Computed properties of LaScAl2O6 (I-42m)

This crystal was built from LaYAl2O6 (I-42m; itself made from LaAlO3 by substitution) by replacing Y by Sc.

How was it computed?
Structure relaxed by PBEsol in our DFT code. Also run on that structure: SCAN (VASP). Relaxed separately: the machine-learned potential CHGNet 0.3.0.

Computing times, on virtual CPUs of a shared Intel Xeon (Granite Rapids) server
Method | k-points | One run
PBEsol (our DFT code) | 6×6×6 | 32 s on 1 CPU
SCAN (VASP) | 6×6×6 | not given
CHGNet 0.3.0 | n/a | under 1 s on 1 CPU
One run is the wall time to compute the 10-atom cell from scratch, at fixed geometry with those k-points, plus any analysis of its bands, orbitals and charges, which differs between methods.

A machine-learned potential finds that this structure, once disturbed, distorts and gains at least 35 meV per atom.

Where are the atoms?
The crystal is tetragonal (I-42m). Its primitive cell in POSCAR format:
LaScAl2O6
1.0
3.7194 -2.6056 2.6056
3.7194 2.6056 -2.6056
-3.7194 2.6056 2.6056
O Al Sc La
6 2 1 1
Direct
0.5887 0.5887 0.6274
0.9612 0.9612 0.3726
0.0388 0.4113 0
0.4113 0.0388 0
0.5 0 0.5
0 0.5 0.5
0.75 0.25 0.5
0.25 0.75 0.5
0 0 0
0.5 0.5 0

Sc has 4 O at 2.16 Å.

What is known of its stability?
At 0 K, PBEsol finds it unstable, with imaginary vibration at the zone centre (down to 209i cm⁻¹).

What does the calculation predict?
Band gap (eV): PBEsol gives 3.10, SCAN gives 3.56
Formation energy (eV/atom): PBEsol gives −3.275
Volume per atom (Å³): PBEsol gives 10.10, CHGNet 0.3.0 gives 10.37
Harmonic-mean electron mass (m_e): PBEsol gives 1.323
Harmonic-mean hole mass (m_e): PBEsol gives 1.01
Highest TO phonon at Γ (cm⁻¹): PBEsol gives 763, CHGNet 0.3.0 gives 737

In PBEsol the gap is direct; the valence edge is mainly O p; the conduction edge is mainly Sc d.